Relaxed structures from a DFT study of interstitial Cu in Dy2O3 (Ia-3)

They can include metastable forms and reference structures, such as a clean host or a free molecule. Learned potentials proposed many of the starting structures, and made any amorphous part.

A periodic cell (CuDy64O96, charge +1), relaxed in r2SCAN:
161
Lattice="-10.5989 -10.5989 0 -10.5989 0 -10.5989 0 -10.5989 -10.5989" pbc="T T T"
O -12.12 -11.997 -20.156
O -14.862 -14.413 -19.824
O -17.281 -16.952 -19.703
Dy -13.603 -15.917 -18.55
Dy -12.982 -10.594 -18.55
Cu -10.24 -10.63 -18.518
Dy -15.904 -13.258 -18.207
Dy -10.622 -7.847 -18.182
O -17.263 -14.858 -17.393
O -14.525 -11.66 -17.385
O -9.217 -9.507 -17.36
O -16.934 -19.703 -17.272
O -14.856 -17.396 -17.268
O -11.556 -12.003 -17.32
O -19.703 -17.257 -16.935
O -14.383 -14.519 -16.946
O -12.122 -9.201 -16.939
Dy -13.242 -18.207 -15.9
Dy -15.881 -15.886 -15.893
Dy -18.543 -13.588 -15.9
Dy -13.232 -12.898 -15.908
Dy -15.904 -10.603 -15.891
Dy -7.924 -8.269 -15.88
Dy -10.644 -10.538 -15.768
O -14.397 -19.823 -14.851
O -17.379 -17.266 -14.855
O -12.089 -14.518 -14.862
O -9.118 -11.945 -14.85
O -14.405 -9.227 -14.85
O -11.639 -17.394 -14.525
O -16.939 -14.401 -14.527
O -14.83 -12.11 -14.539
O -9.53 -9.067 -14.504
O -11.647 -6.797 -14.524
O -14.516 -16.94 -14.403
O -19.817 -14.855 -14.399
O -9.23 -14.844 -14.405
O -11.98 -11.648 -14.391
O -6.66 -9.542 -14.398
Dy -15.881 -18.54 -13.582
Dy -10.592 -13.253 -13.58
Dy -3 -10.601 -13.257
Dy -18.194 -15.898 -13.249
Dy -12.9 -15.897 -13.249
Dy -13.6 -10.596 -13.24
Dy -8.276 -10.591 -13.234
Dy -12.913 -5.299 -13.249
Dy -10.592 -18.544 -12.917
Dy -15.881 -13.256 -12.916
Dy -5.307 -13.252 -12.908
Dy -10.598 -7.937 -12.893
O -11.978 -20.149 -12.104
O -9.23 -16.95 -12.094
O -14.517 -14.856 -12.095
O -17.259 -11.655 -12.1
O -6.667 -11.639 -12.095
O -11.969 -9.556 -12.105
O -9.218 -6.342 -12.099
O -11.639 -14.403 -11.973
O -20.132 -12.127 -11.99
O -9.545 -12.092 -11.972
O -14.852 -9.101 -11.974
O -4.232 -9.088 -11.96
O -6.339 -6.796 -11.971
O -11.647 -3.803 -11.974
O -12.089 -17.277 -11.638
O -17.379 -14.53 -11.643
O -6.801 -14.527 -11.647
O -14.399 -11.973 -11.646
O -3.806 -11.97 -11.646
O -9.1 -9.226 -11.639
O -12.101 -6.674 -11.647
Dy -7.962 -18.216 -10.597
Dy -15.882 -15.909 -10.605
Dy -10.595 -15.886 -10.601
Dy -5.314 -15.903 -10.601
Dy -13.242 -13.589 -10.598
Dy -18.524 -12.928 -10.617
Dy -7.946 -12.905 -10.595
Dy -15.883 -10.598 -10.613
Dy -10.596 -10.6 -10.596
Dy -5.306 -10.593 -10.607
Dy -13.246 -8.296 -10.597
Dy -2.634 -8.297 -10.592
Dy -7.943 -7.61 -10.599
Dy -10.599 -5.32 -10.62
Dy -13.27 -3.008 -10.611
O -9.098 -14.522 -9.552
O -12.092 -11.972 -9.554
O -17.377 -9.226 -9.561
O -6.792 -9.226 -9.553
O -14.41 -6.679 -9.563
O -3.785 -6.677 -9.552
O -9.104 -3.942 -9.564
O -9.569 -17.383 -9.221
O -14.856 -14.4 -9.23
O -16.934 -12.092 -9.226
O -6.334 -12.09 -9.228
O -0.966 -9.188 -9.181
O -11.642 -9.102 -9.23
O -9.55 -6.8 -9.232
O -11.97 -14.853 -9.103
O -9.223 -11.644 -9.103
O -14.525 -9.559 -9.105
O -3.929 -9.536 -9.114
O -6.664 -6.339 -9.105
O -11.989 -4.298 -9.122
O -9.216 -1.09 -9.137
Dy -10.596 -13.245 -8.288
Dy -15.886 -7.941 -8.3
Dy -5.306 -7.939 -8.291
Dy -10.622 -2.761 -8.322
Dy -8.284 -15.884 -7.95
Dy -18.094 -10.597 -7.95
Dy -12.902 -10.599 -7.949
Dy -7.605 -10.599 -7.949
Dy -8.284 -5.315 -7.948
Dy -3.004 -5.281 -7.948
Dy -10.596 -7.953 -7.61
Dy -5.288 -2.657 -7.599
O -14.524 -11.639 -6.794
O -9.223 -9.554 -6.796
O -11.97 -6.344 -6.797
O -1.388 -6.305 -6.78
O -6.683 -4.244 -6.795
O -9.55 -14.399 -6.667
O -11.642 -12.096 -6.669
O -6.334 -9.107 -6.671
O -4.264 -6.783 -6.674
O -9.57 -3.817 -6.679
O -6.791 -11.972 -6.346
O -12.092 -9.226 -6.345
O -9.097 -6.676 -6.346
O -3.811 -3.919 -6.337
O -6.778 -1.371 -6.339
Dy -13.245 -12.902 -5.302
Dy -10.596 -10.598 -5.302
Dy -7.946 -8.293 -5.303
Dy -2.672 -7.589 -5.289
Dy -10.595 -5.312 -5.298
Dy -5.314 -5.293 -5.298
Dy 0.001 -5.282 -5.281
Dy -7.963 -2.979 -5.304
Dy -5.284 -0.001 -5.286
O -9.1 -11.972 -4.259
O -6.801 -6.67 -4.252
O -1.501 -3.925 -4.253
O -9.546 -9.105 -3.927
O -6.359 -3.793 -3.931
O -4.253 -1.497 -3.925
O -11.968 -11.641 -3.794
O -6.667 -9.559 -3.804
O -3.94 -6.337 -3.799
Dy -10.598 -13.26 -3.004
Dy -5.307 -7.945 -2.991
Dy -8.278 -10.606 -2.663
Dy -7.615 -5.298 -2.651
O -3.94 -4.262 -1.502
O -6.358 -6.803 -1.37
O -9.117 -9.25 -1.048
Dy -10.642 -10.653 -0.117

A periodic cell (CuDy64O96, charge +3, atomic moments summing to 1.8 μB), relaxed in r2SCAN:
161
Lattice="-10.5989 -10.5989 0 -10.5989 0 -10.5989 0 -10.5989 -10.5989" pbc="T T T"
O -12.26 -12.025 -19.962
O -14.657 -14.231 -19.766
O -17.259 -16.911 -19.714
Dy -13.557 -16.082 -18.562
Cu -13.249 -13.249 -18.548
Dy -12.941 -10.415 -18.533
Dy -16.083 -13.265 -18.241
Dy -10.58 -7.939 -18.195
O -14.467 -11.843 -17.567
O -17.266 -14.892 -17.378
O -9.238 -9.586 -17.382
O -16.953 -19.69 -17.281
O -14.835 -17.392 -17.271
O -11.84 -12.266 -17.33
O -14.237 -14.473 -17.134
O -19.709 -17.283 -16.941
O -12.08 -9.233 -16.904
Dy -13.231 -18.23 -15.875
Dy -15.917 -15.942 -15.876
Dy -18.559 -13.602 -15.878
Dy -10.577 -10.579 -15.852
Dy -7.945 -8.295 -15.908
Dy -13.265 -12.942 -15.715
O -14.412 -19.818 -14.858
O -17.375 -17.255 -14.884
O -9.111 -11.971 -14.857
O -14.415 -9.238 -14.885
O -12.109 -14.548 -14.822
O -11.637 -17.4 -14.527
O -16.911 -14.414 -14.537
O -14.893 -12.08 -14.532
O -9.585 -9.122 -14.542
O -11.642 -6.788 -14.513
O -14.526 -16.94 -14.41
O -19.813 -14.856 -14.409
O -9.228 -14.86 -14.397
O -11.973 -11.662 -14.406
O -6.686 -9.537 -14.409
Dy -15.903 -18.553 -13.588
Dy -10.576 -13.266 -13.566
Dy -2.988 -10.579 -13.276
Dy -12.896 -5.319 -13.259
Dy -18.2 -15.889 -13.246
Dy -12.91 -15.918 -13.22
Dy -13.601 -10.579 -13.238
Dy -8.287 -10.595 -13.242
Dy -10.595 -18.543 -12.909
Dy -15.907 -13.247 -12.891
Dy -5.322 -13.231 -12.93
Dy -10.609 -7.953 -12.902
O -11.972 -20.157 -12.086
O -9.213 -16.96 -12.088
O -14.529 -14.849 -12.101
O -17.283 -11.641 -12.088
O -6.671 -11.637 -12.1
O -11.982 -9.544 -12.106
O -9.242 -6.314 -12.076
O -11.638 -14.413 -11.963
O -20.185 -12.083 -11.96
O -9.56 -12.085 -11.979
O -14.855 -9.11 -11.983
O -4.262 -9.097 -11.97
O -6.361 -6.789 -11.985
O -11.605 -3.819 -11.964
O -17.406 -14.516 -11.653
O -14.404 -11.967 -11.656
O -3.79 -11.95 -11.675
O -9.109 -9.212 -11.661
O -12.085 -17.278 -11.638
O -6.788 -14.527 -11.639
O -12.082 -6.661 -11.612
Dy -13.233 -2.957 -10.782
Dy -10.58 -21.154 -10.621
Dy -7.953 -18.202 -10.589
Dy -15.896 -15.889 -10.6
Dy -10.598 -15.896 -10.59
Dy -13.245 -13.587 -10.594
Dy -18.537 -12.896 -10.618
Dy -7.977 -12.911 -10.618
Dy -15.893 -10.603 -10.594
Dy -10.608 -10.598 -10.597
Dy -5.311 -10.587 -10.61
Dy -13.25 -8.306 -10.607
Dy -2.668 -8.267 -10.622
Dy -7.943 -7.611 -10.603
Dy -10.553 -5.322 -10.619
O -12.097 -11.967 -9.555
O -17.387 -9.214 -9.556
O -6.801 -9.228 -9.56
O -14.417 -6.665 -9.593
O -3.815 -6.663 -9.56
O -9.097 -14.529 -9.549
O -9.107 -3.926 -9.536
O -9.545 -17.406 -9.216
O -14.855 -14.4 -9.231
O -16.955 -12.093 -9.231
O -6.376 -12.109 -9.248
O -11.648 -9.097 -9.229
O -1.063 -9.105 -9.225
O -9.558 -6.788 -9.227
O -11.967 -14.854 -9.1
O -9.235 -11.638 -9.114
O -14.53 -9.542 -9.104
O -3.949 -9.523 -9.088
O -6.679 -6.339 -9.112
O -9.232 -1.006 -9.119
O -12.031 -4.056 -8.93
Dy -10.603 -13.245 -8.287
Dy -15.918 -7.96 -8.302
Dy -5.319 -7.921 -8.287
Dy -10.414 -2.634 -8.256
Dy -18.191 -10.59 -7.951
Dy -7.632 -10.576 -7.966
Dy -2.988 -5.296 -7.952
Dy -8.306 -15.907 -7.947
Dy -12.91 -10.603 -7.946
Dy -8.266 -5.322 -7.932
Dy -10.58 -7.977 -7.611
Dy -5.295 -2.653 -7.611
O -14.531 -11.643 -6.797
O -9.22 -9.559 -6.786
O -11.949 -6.375 -6.81
O -1.368 -6.357 -6.793
O -6.664 -4.261 -6.783
O -9.542 -14.404 -6.667
O -11.643 -12.097 -6.667
O -6.341 -9.111 -6.671
O -4.251 -6.801 -6.668
O -9.522 -3.79 -6.649
O -6.792 -11.972 -6.362
O -12.084 -9.235 -6.338
O -9.097 -6.67 -6.338
O -3.801 -3.932 -6.343
O -6.801 -1.369 -6.349
Dy -10.604 -15.894 -5.304
Dy -13.252 -12.91 -5.304
Dy -15.9 -10.601 -5.308
Dy -10.601 -10.608 -5.298
Dy -5.346 -10.576 -5.279
Dy -7.955 -8.287 -5.295
Dy -2.648 -7.593 -5.29
Dy -10.587 -5.311 -5.287
Dy -5.29 -5.301 -5.301
Dy -7.921 -2.988 -5.28
O -9.092 -11.981 -4.245
O -6.789 -6.686 -4.237
O -1.495 -3.932 -4.242
O -9.537 -9.109 -3.913
O -6.339 -3.814 -3.919
O -4.261 -1.485 -3.935
O -11.968 -11.648 -3.797
O -6.657 -9.585 -3.822
O -3.917 -6.354 -3.792
Dy -10.59 -13.25 -3.006
Dy -5.29 -7.946 -2.995
Dy -8.297 -10.609 -2.652
Dy -7.611 -5.304 -2.655
O -3.926 -4.236 -1.492
O -6.314 -6.777 -1.356
O -9.122 -9.242 -1.014
Dy -5.322 -5.32 -0.046

A periodic cell (CuDy64O96, charge -1), relaxed in r2SCAN:
161
Lattice="-10.5989 -10.5989 0 -10.5989 0 -10.5989 0 -10.5989 -10.5989" pbc="T T T"
O -12.087 -11.917 -20.136
O -14.803 -14.452 -19.857
O -17.219 -16.965 -19.731
Dy -13.525 -15.879 -18.529
Dy -12.91 -10.575 -18.544
Dy -15.874 -13.27 -18.243
Dy -10.589 -7.938 -18.201
O -17.254 -14.851 -17.4
O -14.521 -11.65 -17.407
O -9.231 -9.55 -17.363
O -16.954 -19.685 -17.248
O -14.851 -17.394 -17.231
O -11.642 -12.057 -17.243
O -19.688 -17.265 -16.939
O -14.395 -14.522 -16.938
O -12.08 -9.211 -16.949
Dy -15.896 -21.187 -15.889
Dy -13.24 -18.204 -15.892
Dy -15.885 -15.897 -15.904
Dy -18.538 -13.585 -15.91
Dy -13.251 -12.907 -15.908
Dy -10.62 -10.578 -15.873
Dy -7.95 -8.284 -15.884
Dy -10.6 -5.291 -15.878
O -17.392 -17.269 -14.855
O -12.099 -14.527 -14.852
O -14.366 -9.213 -14.85
O -14.408 -19.81 -14.848
O -9.109 -11.946 -14.842
O -11.647 -17.392 -14.511
O -16.953 -14.415 -14.528
O -14.866 -12.116 -14.537
O -9.566 -9.077 -14.49
O -11.664 -6.79 -14.456
O -14.527 -16.937 -14.392
O -19.823 -14.844 -14.403
O -9.229 -14.837 -14.386
O -11.972 -11.657 -14.396
O -6.68 -9.549 -14.387
Dy -15.898 -18.539 -13.587
Dy -10.601 -13.253 -13.583
Dy -18.212 -15.902 -13.266
Dy -13.635 -10.659 -13.271
Dy -13.042 -5.3 -13.275
Dy -12.905 -15.902 -13.245
Dy -8.293 -10.602 -13.227
Dy -2.986 -10.581 -13.249
Dy -10.593 -18.542 -12.908
Dy -15.912 -13.278 -12.91
Dy -5.312 -13.213 -12.914
Dy -10.597 -7.974 -12.899
O -11.974 -20.133 -12.099
O -9.256 -16.929 -12.097
O -14.543 -14.882 -12.096
O -17.298 -11.695 -12.103
O -6.682 -11.623 -12.078
O -12.018 -9.536 -12.107
O -9.258 -6.345 -12.105
O -11.646 -14.406 -11.969
O -20.17 -12.085 -11.976
O -9.541 -12.113 -11.965
O -15.005 -9.378 -12.025
O -4.261 -9.078 -11.97
O -14.282 -6.799 -12.028
O -6.368 -6.796 -11.969
O -11.603 -3.773 -11.971
O -6.747 -14.552 -11.657
O -12.095 -17.265 -11.637
O -17.434 -14.541 -11.642
O -14.418 -12.045 -11.636
O -3.791 -11.909 -11.628
O -9.123 -9.231 -11.631
Dy -15.723 -5.459 -10.771
Dy -13.454 -8.514 -10.669
Cu -12.754 -6.169 -10.706
Dy -10.601 -21.178 -10.607
Dy -7.949 -18.214 -10.596
Dy -10.592 -15.905 -10.597
Dy -13.252 -13.615 -10.596
Dy -18.566 -12.884 -10.599
Dy -7.918 -12.942 -10.601
Dy -15.966 -10.693 -10.585
Dy -10.607 -10.618 -10.581
Dy -5.294 -10.589 -10.598
Dy -2.649 -8.279 -10.602
Dy -7.953 -7.611 -10.586
Dy -5.316 -5.298 -10.592
Dy -10.397 -5.124 -10.6
Dy -13.219 -2.952 -10.594
O -9.091 -14.537 -9.55
O -12.098 -11.998 -9.559
O -6.809 -9.226 -9.557
O -3.807 -6.66 -9.576
O -17.409 -9.246 -9.536
O -14.32 -6.745 -9.387
O -9.021 -3.845 -9.435
O -9.542 -17.388 -9.217
O -14.866 -14.401 -9.227
O -16.998 -12.132 -9.196
O -6.332 -12.097 -9.234
O -11.656 -9.181 -9.219
O -1.042 -9.07 -9.226
O -9.489 -6.743 -9.22
O -11.965 -14.865 -9.096
O -9.221 -11.66 -9.107
O -14.583 -9.634 -9.101
O -3.927 -9.541 -9.104
O -6.665 -6.337 -9.091
O -9.229 -0.985 -9.111
O -11.907 -4.122 -9.04
Dy -10.59 -13.265 -8.289
Dy -15.899 -7.947 -8.259
Dy -5.302 -7.947 -8.303
Dy -10.572 -2.585 -8.234
Dy -8.25 -15.909 -7.968
Dy -2.996 -5.295 -7.953
Dy -18.218 -10.587 -7.93
Dy -12.897 -10.613 -7.944
Dy -7.608 -10.6 -7.946
Dy -8.274 -5.293 -7.902
Dy -10.62 -7.925 -7.671
Dy -5.303 -2.638 -7.6
O -14.535 -11.631 -6.784
O -9.228 -9.531 -6.82
O -11.948 -6.343 -6.765
O -1.361 -6.334 -6.786
O -6.686 -4.204 -6.805
O -9.54 -14.414 -6.672
O -11.638 -12.093 -6.678
O -6.339 -9.101 -6.68
O -4.254 -6.795 -6.73
O -9.56 -3.788 -6.626
O -6.78 -11.974 -6.357
O -12.099 -9.218 -6.354
O -3.806 -3.909 -6.372
O -9.097 -6.669 -6.327
O -6.798 -1.351 -6.324
Dy -13.251 -12.899 -5.301
Dy -10.588 -10.573 -5.317
Dy -5.307 -10.569 -5.288
Dy -7.915 -8.281 -5.275
Dy -2.655 -7.585 -5.323
Dy -10.584 -5.307 -5.282
Dy -5.331 -5.293 -5.348
Dy -7.952 -2.967 -5.28
O -9.096 -11.958 -4.273
O -6.764 -6.657 -4.251
O -1.49 -3.907 -4.289
O -3.901 -6.241 -4.026
O -9.55 -9.092 -3.933
O -6.347 -3.786 -3.939
O -4.251 -1.471 -3.928
O -11.971 -11.618 -3.816
O -6.662 -9.561 -3.81
Dy -10.611 -13.236 -3.012
Dy -5.126 -7.824 -2.88
Dy -8.272 -10.581 -2.668
Dy -7.609 -5.299 -2.646
O -3.896 -4.067 -1.546
O -6.467 -6.821 -1.399
O -9.102 -9.224 -1.056

A periodic cell (CuDy64O96, charge -2, atomic moments summing to 0.7 μB), relaxed in r2SCAN:
161
Lattice="-10.5989 -10.5989 0 -10.5989 0 -10.5989 0 -10.5989 -10.5989" pbc="T T T"
O -12.08 -11.92 -20.141
O -14.849 -14.436 -19.85
O -17.229 -16.975 -19.727
Dy -13.51 -15.891 -18.598
Dy -12.902 -10.583 -18.554
Dy -15.871 -13.277 -18.239
Dy -10.586 -7.943 -18.204
O -17.256 -14.855 -17.399
O -14.516 -11.65 -17.412
O -9.231 -9.559 -17.365
O -16.964 -19.698 -17.243
O -14.859 -17.408 -17.231
O -11.636 -12.043 -17.233
O -14.389 -14.534 -16.952
O -12.076 -9.208 -16.954
O -19.685 -17.272 -16.943
Dy -15.892 -21.186 -15.894
Dy -13.243 -18.203 -15.902
Dy -15.876 -15.903 -15.917
Dy -18.533 -13.589 -15.913
Dy -13.247 -12.918 -15.923
Dy -10.624 -10.569 -15.862
Dy -7.953 -8.289 -15.88
Dy -10.6 -5.296 -15.871
O -17.392 -17.274 -14.852
O -12.098 -14.53 -14.854
O -14.357 -9.22 -14.858
O -14.409 -19.812 -14.846
O -9.107 -11.947 -14.839
O -11.645 -17.392 -14.516
O -16.949 -14.421 -14.532
O -14.864 -12.125 -14.548
O -9.562 -9.078 -14.484
O -11.646 -6.799 -14.463
O -14.525 -16.94 -14.392
O -19.812 -14.846 -14.412
O -9.23 -14.843 -14.388
O -11.972 -11.668 -14.401
O -6.678 -9.556 -14.383
Dy -15.898 -18.543 -13.587
Dy -10.598 -13.256 -13.587
Dy -18.217 -15.907 -13.261
Dy -12.901 -15.905 -13.251
Dy -13.634 -10.668 -13.275
Dy -8.299 -10.594 -13.221
Dy -2.989 -10.593 -13.242
Dy -13.028 -5.303 -13.224
Dy -10.588 -18.542 -12.911
Dy -15.909 -13.286 -12.917
Dy -5.331 -13.195 -12.929
Dy -10.604 -7.96 -12.872
O -11.974 -20.129 -12.107
O -9.252 -16.926 -12.099
O -14.537 -14.89 -12.098
O -17.291 -11.703 -12.113
O -6.694 -11.602 -12.062
O -12.011 -9.572 -12.111
O -9.26 -6.336 -12.089
O -11.643 -14.41 -11.972
O -20.151 -12.069 -11.994
O -9.541 -12.118 -11.965
O -15.01 -9.396 -12.039
O -4.258 -9.08 -11.968
O -14.29 -6.83 -12.043
O -6.365 -6.799 -11.967
O -11.544 -3.722 -11.975
O -6.762 -14.541 -11.669
O -12.092 -17.265 -11.64
O -17.422 -14.544 -11.649
O -14.414 -12.058 -11.641
O -3.794 -11.919 -11.627
O -9.125 -9.23 -11.621
Dy -15.662 -5.458 -10.783
Dy -13.442 -8.527 -10.672
Cu -12.824 -6.127 -10.7
Dy -7.936 -18.21 -10.6
Dy -10.587 -15.907 -10.598
Dy -13.249 -13.623 -10.599
Dy -18.571 -12.893 -10.609
Dy -7.913 -12.942 -10.599
Dy -15.959 -10.701 -10.588
Dy -10.61 -10.626 -10.581
Dy -5.285 -10.6 -10.593
Dy -2.645 -8.281 -10.604
Dy -7.961 -7.603 -10.581
Dy -5.315 -5.3 -10.595
Dy -10.481 -5.141 -10.562
Dy -13.211 -3.027 -10.592
O -12.097 -12.012 -9.556
O -6.805 -9.222 -9.555
O -3.804 -6.661 -9.579
O -9.091 -14.54 -9.55
O -17.408 -9.254 -9.545
O -14.356 -6.833 -9.379
O -9.022 -3.851 -9.443
O -9.544 -17.39 -9.221
O -14.862 -14.405 -9.228
O -16.998 -12.145 -9.201
O -6.337 -12.093 -9.227
O -11.652 -9.207 -9.208
O -1.038 -9.07 -9.233
O -9.487 -6.75 -9.201
O -11.962 -14.871 -9.098
O -9.222 -11.665 -9.101
O -14.587 -9.673 -9.094
O -3.921 -9.537 -9.102
O -6.661 -6.334 -9.092
O -9.209 -0.964 -9.14
O -11.87 -4.057 -8.91
Dy -10.587 -13.271 -8.286
Dy -15.904 -7.959 -8.263
Dy -5.299 -7.947 -8.305
Dy -10.541 -2.553 -8.211
Dy -8.246 -15.916 -7.971
Dy -2.993 -5.299 -7.953
Dy -18.213 -10.59 -7.937
Dy -12.899 -10.623 -7.942
Dy -7.607 -10.599 -7.949
Dy -8.276 -5.287 -7.907
Dy -10.627 -7.931 -7.674
Dy -5.303 -2.643 -7.601
O -14.533 -11.643 -6.779
O -9.227 -9.53 -6.819
O -11.954 -6.356 -6.771
O -1.356 -6.334 -6.79
O -6.677 -4.211 -6.805
O -9.537 -14.418 -6.673
O -11.635 -12.103 -6.673
O -6.336 -9.099 -6.683
O -4.25 -6.795 -6.73
O -9.542 -3.785 -6.617
O -6.781 -11.969 -6.355
O -3.798 -3.911 -6.375
O -12.103 -9.227 -6.349
O -9.099 -6.668 -6.324
O -6.795 -1.356 -6.329
Dy -13.247 -12.906 -5.292
Dy -10.586 -10.574 -5.318
Dy -5.3 -10.57 -5.293
Dy -7.912 -8.278 -5.278
Dy -2.647 -7.581 -5.316
Dy -10.59 -5.306 -5.298
Dy -5.318 -5.293 -5.338
Dy -7.948 -2.969 -5.279
O -9.083 -11.951 -4.283
O -6.757 -6.658 -4.256
O -1.479 -3.909 -4.288
O -3.885 -6.244 -4.023
O -9.548 -9.089 -3.938
O -6.351 -3.786 -3.948
O -4.251 -1.466 -3.936
O -11.968 -11.614 -3.819
O -6.657 -9.562 -3.82
Dy -10.6 -13.235 -3.023
Dy -5.12 -7.827 -2.881
Dy -8.264 -10.577 -2.67
Dy -7.602 -5.298 -2.644
O -3.934 -4.038 -1.636
O -6.462 -6.819 -1.404
O -9.1 -9.217 -1.065
Dy -10.604 -10.591 -0.022

A periodic cell (CuDy64O96, charge +2, atomic moments summing to 0.9 μB), relaxed in r2SCAN:
161
Lattice="-10.5989 -10.5989 0 -10.5989 0 -10.5989 0 -10.5989 -10.5989" pbc="T T T"
O -12.114 -11.932 -20.123
O -14.736 -14.303 -19.783
O -17.257 -16.912 -19.705
Dy -12.887 -10.456 -18.59
Dy -13.61 -16.041 -18.506
Cu -13.249 -13.249 -18.548
Dy -16.063 -13.307 -18.225
Dy -10.58 -7.934 -18.197
O -14.414 -11.898 -17.622
O -17.303 -14.903 -17.36
O -9.241 -9.585 -17.391
O -16.956 -19.694 -17.274
O -14.855 -17.435 -17.252
O -11.762 -12.194 -17.313
O -14.383 -14.565 -16.973
O -19.713 -17.28 -16.934
O -12.087 -9.228 -16.933
Dy -13.239 -18.234 -15.869
Dy -15.911 -15.933 -15.873
Dy -18.566 -13.606 -15.875
Dy -10.598 -10.602 -15.88
Dy -7.956 -8.301 -15.897
Dy -13.265 -12.961 -15.765
O -9.112 -11.974 -14.86
O -14.405 -9.241 -14.885
O -14.414 -19.826 -14.85
O -17.405 -17.277 -14.847
O -12.094 -14.545 -14.832
O -11.633 -17.394 -14.532
O -16.936 -14.416 -14.523
O -14.881 -12.087 -14.549
O -9.59 -9.122 -14.535
O -11.646 -6.792 -14.513
O -14.53 -16.956 -14.39
O -19.826 -14.857 -14.398
O -9.222 -14.861 -14.403
O -11.979 -11.666 -14.402
O -6.687 -9.555 -14.407
Dy -15.914 -18.558 -13.583
Dy -10.582 -13.264 -13.575
Dy -2.99 -10.583 -13.265
Dy -12.903 -5.311 -13.252
Dy -18.208 -15.896 -13.242
Dy -12.909 -15.914 -13.232
Dy -13.594 -10.587 -13.245
Dy -8.298 -10.598 -13.247
Dy -10.583 -18.538 -12.914
Dy -15.905 -13.252 -12.902
Dy -5.316 -13.233 -12.922
Dy -10.609 -7.952 -12.902
O -11.967 -20.139 -12.107
O -9.211 -16.942 -12.09
O -14.529 -14.851 -12.101
O -17.27 -11.64 -12.099
O -6.676 -11.636 -12.094
O -11.979 -9.544 -12.104
O -9.251 -6.311 -12.063
O -11.64 -14.409 -11.966
O -20.16 -12.081 -11.975
O -9.562 -12.087 -11.976
O -14.851 -9.106 -11.984
O -4.265 -9.103 -11.965
O -6.365 -6.796 -11.969
O -11.616 -3.811 -11.948
O -14.399 -11.971 -11.663
O -3.805 -11.952 -11.666
O -9.11 -9.213 -11.654
O -12.083 -17.27 -11.647
O -17.398 -14.52 -11.647
O -6.786 -14.523 -11.638
O -12.092 -6.658 -11.612
Dy -13.232 -2.937 -10.732
Dy -7.942 -18.196 -10.601
Dy -15.898 -15.893 -10.6
Dy -10.596 -15.897 -10.594
Dy -13.246 -13.589 -10.599
Dy -18.53 -12.891 -10.623
Dy -7.972 -12.909 -10.612
Dy -15.889 -10.602 -10.602
Dy -10.607 -10.598 -10.597
Dy -5.309 -10.595 -10.599
Dy -13.251 -8.301 -10.6
Dy -2.659 -8.263 -10.628
Dy -7.949 -7.61 -10.593
Dy -10.567 -5.32 -10.612
O -12.1 -11.968 -9.555
O -17.383 -9.217 -9.563
O -6.801 -9.228 -9.553
O -14.41 -6.67 -9.564
O -3.811 -6.664 -9.561
O -9.102 -14.525 -9.547
O -9.117 -3.919 -9.549
O -9.541 -17.402 -9.223
O -14.853 -14.402 -9.231
O -16.938 -12.093 -9.235
O -6.377 -12.112 -9.235
O -11.647 -9.099 -9.228
O -1.043 -9.062 -9.245
O -9.566 -6.782 -9.222
O -11.969 -14.854 -9.103
O -9.237 -11.638 -9.109
O -14.528 -9.55 -9.107
O -3.934 -9.529 -9.091
O -6.679 -6.341 -9.106
O -9.194 -0.995 -9.137
O -12.083 -4 -8.875
Dy -10.604 -13.247 -8.287
Dy -15.917 -7.964 -8.3
Dy -5.307 -7.928 -8.291
Dy -10.434 -2.592 -8.272
Dy -18.185 -10.586 -7.952
Dy -7.622 -10.59 -7.96
Dy -2.988 -5.296 -7.953
Dy -8.312 -15.911 -7.946
Dy -12.91 -10.602 -7.945
Dy -8.276 -5.308 -7.938
Dy -10.591 -7.97 -7.607
Dy -5.294 -2.651 -7.611
O -14.529 -11.643 -6.796
O -9.219 -9.557 -6.793
O -11.964 -6.369 -6.807
O -1.371 -6.348 -6.791
O -6.662 -4.26 -6.789
O -9.559 -14.404 -6.663
O -11.644 -12.095 -6.667
O -6.332 -9.117 -6.677
O -4.251 -6.799 -6.671
O -9.522 -3.786 -6.663
O -6.797 -1.373 -6.351
O -6.781 -11.979 -6.349
O -12.088 -9.234 -6.337
O -9.097 -6.67 -6.345
O -3.798 -3.931 -6.343
Dy -13.251 -12.908 -5.3
Dy -10.599 -10.604 -5.298
Dy -5.331 -10.578 -5.286
Dy -7.95 -8.288 -5.305
Dy -2.647 -7.597 -5.298
Dy -10.59 -5.303 -5.3
Dy -5.291 -5.3 -5.302
Dy -0.009 -5.296 -5.296
Dy -7.926 -2.989 -5.286
Dy -5.303 -0.001 -5.304
O -9.099 -11.977 -4.252
O -6.789 -6.685 -4.245
O -1.499 -3.927 -4.235
O -9.534 -9.102 -3.929
O -6.336 -3.811 -3.922
O -4.258 -1.489 -3.933
O -11.968 -11.646 -3.798
O -6.647 -9.588 -3.835
O -3.919 -6.354 -3.795
Dy -10.592 -13.244 -2.997
Dy -5.289 -7.946 -2.996
Dy -8.29 -10.601 -2.656
Dy -7.601 -5.3 -2.651
O -3.919 -4.232 -1.496
O -6.308 -6.776 -1.364
O -9.092 -9.22 -1.052
Dy -10.586 -10.564 -0.025
Dy -5.3 -5.297 -0.019
